Orthorhombic Sr3Cu2O5 from first principles

The starting structure is a calculated one, made by putting other elements into a structure from the Materials Project or the Crystallography Open Database and relaxing it with the learned potential PET-OMat.

The geometry is from r2SCAN (VASP, 520 eV cutoff) under symmetry constraints. Values from the machine-learned potential MACE-MPA-0 follow a separate relaxation.

Computing times, on virtual CPUs of a shared Intel Xeon server
Method | k-points | One run
r2SCAN (VASP) | 9×9×9 | not given
LAK (VASP) | 9×9×9 | not given
SCAN+rVV10 (VASP) | 9×9×9 | not given
HSE06 (VASP) | 5×5×5 | not given
MACE-MPA-0 | n/a | under 1 s on 1 CPU
PBEsol+DMFT (w2dynamics) | 10×10×10 | 19 min on 8 CPUs
One run is the wall time to compute the 10-atom cell from scratch, at fixed geometry with those k-points, plus any analysis of its bands, orbitals and charges, which differs between methods. DMFT's k-points and times are for primitive cells, which can have fewer atoms, and one run covers its bands and all the iterations of its loop.

The density of states is a broadened average over interpolated bands, and can be 20% or more from the value at the Fermi level itself. A review of the runs doubts the band gap from PBEsol+DMFT (w2dynamics), as the run may have ended in a false, metastable or unconverged electronic or spin state.

Orthorhombic, Immm (No. 71), with a = 3.490 Å, b = 3.927 Å, c = 20.465 Å
O 2c (0, 0, 1/2), 4i (0, 0, 0.3091), 4j (1/2, 0, 0.0953)
Cu 4i (0, 0, 0.4045)
Sr 2a (0, 0, 0), 4i (0, 0, 0.1858)

Method | Formation energy (eV/atom) | Volume per atom (Å³) | Bulk modulus (GPa) | Density of states at E_F (states/eV per atom)
r2SCAN | −2.181 | 14.02 | n/a | 0.23
MACE-MPA-0 | n/a | 14.39 | 102 | n/a

It has no band gap in r2SCAN, and the states at the Fermi level are mainly Cu d and O p. Dynamical mean-field theory (PBEsol+DMFT in w2dynamics; U = 9.4 eV and J = 0.98 eV on Cu d; a static U of 8 eV on O p) describes the paramagnet at 600 K. Such results depend on U and J, and some true Mott insulators stay metals. The paramagnet is a metal whose quasiparticles are damped, so its mass enhancement is rough. It has a mass enhancement of 4.1 and no large unscreened d moment.

At 0 K, MACE-MPA-0 finds no imaginary vibration in a supercell of 40 atoms.